Computed properties of RbAgTl2BrCl3 (Pm)

This crystal was modelled from RbKTl2Cl4 (P2/m) by replacing 25% of the Cl by Br in an ordered pattern, then replacing K by Ag.

The geometry is from r2SCAN (our DFT code, 500 eV cutoff) under symmetry constraints. Single-point runs followed with the hybrid HSE06 (our DFT code). Values from PBEsol (our DFT code) follow a separate relaxation.

Computing times, on virtual CPUs of a shared Intel Xeon server
Method | k-points | One run
r2SCAN (our DFT code) | 3×5×3 | 66 s on 1 CPU
PBEsol (our DFT code) | 3×5×3 | 38 s on 1 CPU
LAK (VASP) | 3×5×3 | not given
RS-DDH (VASP) | 2×3×2 | not given
HSE06 (our DFT code) | 2×3×2 | 64 s on 1 CPU
One run is the wall time to compute the 8-atom cell from scratch, at fixed geometry with those k-points, plus any analysis of its bands, orbitals and charges, which differs between methods. One run of RS-DDH (VASP) leaves out the run for its permittivity.

An atom moved by 1.6 Å as the cell relaxed, so its bonds may not be those that it was built with. The cell's proportions changed by 33% as it relaxed. Spin-orbit coupling is left out of the properties listed below, though the crystal holds Tl. The formation energy's elemental references include the Br2 molecule.

Band gap (eV): r2SCAN gives 2.93, HSE06 gives 3.63, PBEsol gives 2.41
Formation energy (eV/atom): r2SCAN gives −1.257, PBEsol gives −1.062
Volume per atom (Å³): r2SCAN gives 32.91, PBEsol gives 31.56
Bulk modulus (GPa): PBEsol gives 15
Harmonic-mean electron mass (m_e): r2SCAN gives 0.397, PBEsol gives 0.370
Harmonic-mean hole mass (m_e): PBEsol gives 2.10

In r2SCAN the gap is direct; the valence edge is mainly Br p, Ag d and Cl p; the conduction edge is mainly Tl p and Ag s. The hybrid RS-DDH in the program VASP disagrees on the band gap, giving 4.57 eV.

At 0 K, r2SCAN finds a vibration that is very soft or unstable.

The crystal is monoclinic (Pm). Its primitive cell in POSCAR format:
RbAgTl2BrCl3
1.0
9.0061 0 -0.0562
0 4.6371 0
-3.0792 0 6.3235
Br Cl Ag Rb Tl
1 3 1 1 2
Direct
0.166 0 0.6472
0.673 0 0.1849
0.2869 0.5 0.1779
0.7908 0.5 0.7569
0.0662 0.5 0.7374
0.0025 0 0.108
0.4849 0.5 0.9075
0.5297 0 0.4802